Computed properties of RbLi3Ga4H4 (Pm)

RbLi3Ga4H4 was derived from KGaH (R-3m) by replacing 25% of the K by Rb in an ordered pattern, then replacing K by Li.

We optimised the atoms and lattice with plane-wave r2SCAN in VASP, keeping the symmetry. We then ran the hybrid HSE06 (VASP) on the result. For comparison we relaxed it with PBEsol (VASP) and the machine-learned potential SevenNet-0.

Computing times, on virtual CPUs of a shared Intel Xeon server
Method | k-points | One run
r2SCAN (VASP) | 6×4×4 | not given
r2SCAN (GPAW) | 6×4×4 | 3.4 min on 2 CPUs
PBEsol (VASP) | 6×4×4 | not given
v2-sregTM (VASP) | 6×4×4 | not given
HSE06 (VASP) | 3×2×2 | not given
SevenNet-0 | n/a | under 1 s on 1 CPU
One run is the wall time to compute the 12-atom cell from scratch, at fixed geometry with those k-points, plus any analysis of its bands, orbitals and charges, which differs between methods.

An atom moved by 1.0 Å as the cell relaxed, so its bonds may not be those that it was built with. The cell's proportions changed by 22% as it relaxed.

The crystal is monoclinic (Pm). Its primitive cell in extended XYZ format, in Å:
12
Lattice="-4.3339 0 0 0 -1.7107 6.7458 0 7.311 0.7859" pbc="T T T"
H -2.167 5.186 5.2
H 0 0.622 5.181
H 0 5.129 2.05
H -2.167 0.539 2.037
Rb -2.167 3.524 2.943
Li 0 -0.269 1.234
Li 0 5.923 5.967
Li -2.167 1.838 6.175
Ga -2.167 4.484 6.708
Ga 0 0.651 6.871
Ga 0 3.205 7.105
Ga -2.167 1.059 0.465

Rb has 4 H at 2.80 to 3.12 Å.

Band gap (eV): r2SCAN gives 0.37, HSE06 gives 0.62, PBEsol gives 0.16
Formation energy (eV/atom): r2SCAN gives −0.238, PBEsol gives −0.190, SevenNet-0 gives −0.196
Volume per atom (Å³): r2SCAN gives 18.30, PBEsol gives 18.11, SevenNet-0 gives 18.94

In r2SCAN the gap is nearly direct; the valence edge is mainly Ga p.

At 0 K, SevenNet-0 finds it unstable, with imaginary vibration at the zone centre (down to 160i cm⁻¹).